Relaxed structures: Ga2BP3

Biaxial strain was applied to Ga2BP3 in the (001) plane. Positive strain is tensile. Indices refer to the conventional cell of the ordered crystal (Imm2). The atoms and the rest of the lattice relaxed, so that the only stress is the imposed one.

Ga2BP3 (Imm2), relaxed in PBEsol:
{"group": "Imm2", "cell": {"a": 3.589, "b": 10.851, "c": 5.198}, "sites": [["B", "2a", 0, 0, 0.9945], ["Ga", "4d", 0, 0.3376, 0.9989], ["P", "2b", 0, 0.5, 0.7001], ["P", "4d", 0, 0.149, 0.7788]]}

Ga2BP3 (Imm2), relaxed in r2SCAN+D4:
{"group": "Imm2", "cell": {"a": 3.593, "b": 10.85, "c": 5.192}, "sites": [["B", "2a", 0, 0, 0.0062], ["Ga", "4d", 0, 0.3374, 0.0007], ["P", "2b", 0, 0.5, 0.2978], ["P", "4d", 0, 0.1495, 0.2222]]}

Ga2BP3 (Imm2), -3% biaxial strain in the (001) plane, relaxed in PBEsol:
{"group": "Imm2", "cell": {"a": 3.481, "b": 10.525, "c": 5.312}, "sites": [["B", "2a", 0, 0, 0.0038], ["Ga", "4d", 0, 0.3388, 0.0016], ["P", "2b", 0, 0.5, 0.3018], ["P", "4d", 0, 0.1493, 0.2206]]}

Ga2BP3 (Imm2), -1.5% biaxial strain in the (001) plane, relaxed in PBEsol:
{"group": "Imm2", "cell": {"a": 3.535, "b": 10.688, "c": 5.255}, "sites": [["B", "2a", 0, 0, 0.0046], ["Ga", "4d", 0, 0.3382, 0.0014], ["P", "2b", 0, 0.5, 0.3008], ["P", "4d", 0, 0.1492, 0.2209]]}

Ga2BP3 (Imm2), +1.5% biaxial strain in the (001) plane, relaxed in PBEsol:
{"group": "Imm2", "cell": {"a": 3.642, "b": 11.014, "c": 5.14}, "sites": [["B", "2a", 0, 0, 0.0065], ["Ga", "4d", 0, 0.3371, 0.0007], ["P", "2b", 0, 0.5, 0.2992], ["P", "4d", 0, 0.1489, 0.2215]]}

Ga2BP3 (Imm2), +3% biaxial strain in the (001) plane, relaxed in PBEsol:
{"group": "Imm2", "cell": {"a": 3.696, "b": 11.177, "c": 5.081}, "sites": [["B", "2a", 0, 0, 0.0076], ["Ga", "4d", 0, 0.3368, 0.0003], ["P", "2b", 0, 0.5, 0.2986], ["P", "4d", 0, 0.1488, 0.2216]]}

Ga2BP3 (Imm2), +3% biaxial strain in the (001) plane, relaxed in r2SCAN+D4:
{"group": "Imm2", "cell": {"a": 3.701, "b": 11.175, "c": 5.082}, "sites": [["B", "2a", 0, 0, 0.0085], ["Ga", "4d", 0, 0.3366, 0.9999], ["P", "2b", 0, 0.5, 0.2963], ["P", "4d", 0, 0.1494, 0.2227]]}

Ga2BP3 (Imm2), +3% biaxial strain in the (001) plane, other dimensions held, relaxed in PBEsol:
{"group": "Imm2", "cell": {"a": 3.696, "b": 11.177, "c": 5.198}, "sites": [["B", "2a", 0, 0, 0.0084], ["Ga", "4d", 0, 0.3372, 0.9997], ["P", "2b", 0, 0.5, 0.2989], ["P", "4d", 0, 0.1489, 0.2216]]}
